Relaxed structures: In3PAsSb

Superlattices of In3PAsSb and Ga3PAsSb were built with (010) interfaces. Each has n planes of In and then n of Ga, and n was varied. Indices refer to the conventional cell of the ordered crystal (Imm2). On the tetragonal axes of the simpler crystal in which P and As aren't told apart, (010) is of the type {100}. Each stands free: its atoms and lattice relaxed, so the two kinds of layer share one in-plane lattice. The two pure crystals are given unstrained, in the same structure.

In3Ga3P2As2Sb2 (Pmm2), 1 + 1 superlattice, relaxed in PBEsol:
{"group": "Pmm2", "cell": {"a": 4.201, "b": 4.203, "c": 17.905}, "sites": [["As", "1b", 0, 0.5, 0.9291], ["As", "1c", 0.5, 0, 0.416], ["Ga", "1a", 0, 0, 0.0036], ["Ga", "1a", 0, 0, 0.3409], ["Ga", "1a", 0, 0, 0.6555], ["In", "1d", 0.5, 0.5, 0.1544], ["In", "1d", 0.5, 0.5, 0.5038], ["In", "1d", 0.5, 0.5, 0.8417], ["P", "1b", 0, 0.5, 0.5857], ["P", "1c", 0.5, 0, 0.0728], ["Sb", "1b", 0, 0.5, 0.2544], ["Sb", "1c", 0.5, 0, 0.7421]]}

In3Ga3P2As2Sb2 (Pmn21), 2 + 2 superlattice, relaxed in PBEsol:
{"group": "Pmn2_1", "cell": {"a": 4.2, "b": 8.444, "c": 17.818}, "sites": [["As", "2a", 0, 0.3889, 0.9162], ["As", "2a", 0, 0.8621, 0.9301], ["Ga", "2a", 0, 0.6148, 0.3399], ["Ga", "2a", 0, 0.6158, 0.0035], ["Ga", "2a", 0, 0.6189, 0.6539], ["In", "2a", 0, 0.1321, 0.6546], ["In", "2a", 0, 0.1344, 0.003], ["In", "2a", 0, 0.1365, 0.3425], ["P", "2a", 0, 0.3892, 0.5743], ["P", "2a", 0, 0.8624, 0.5847], ["Sb", "2a", 0, 0.3854, 0.2415], ["Sb", "2a", 0, 0.866, 0.2557]]}
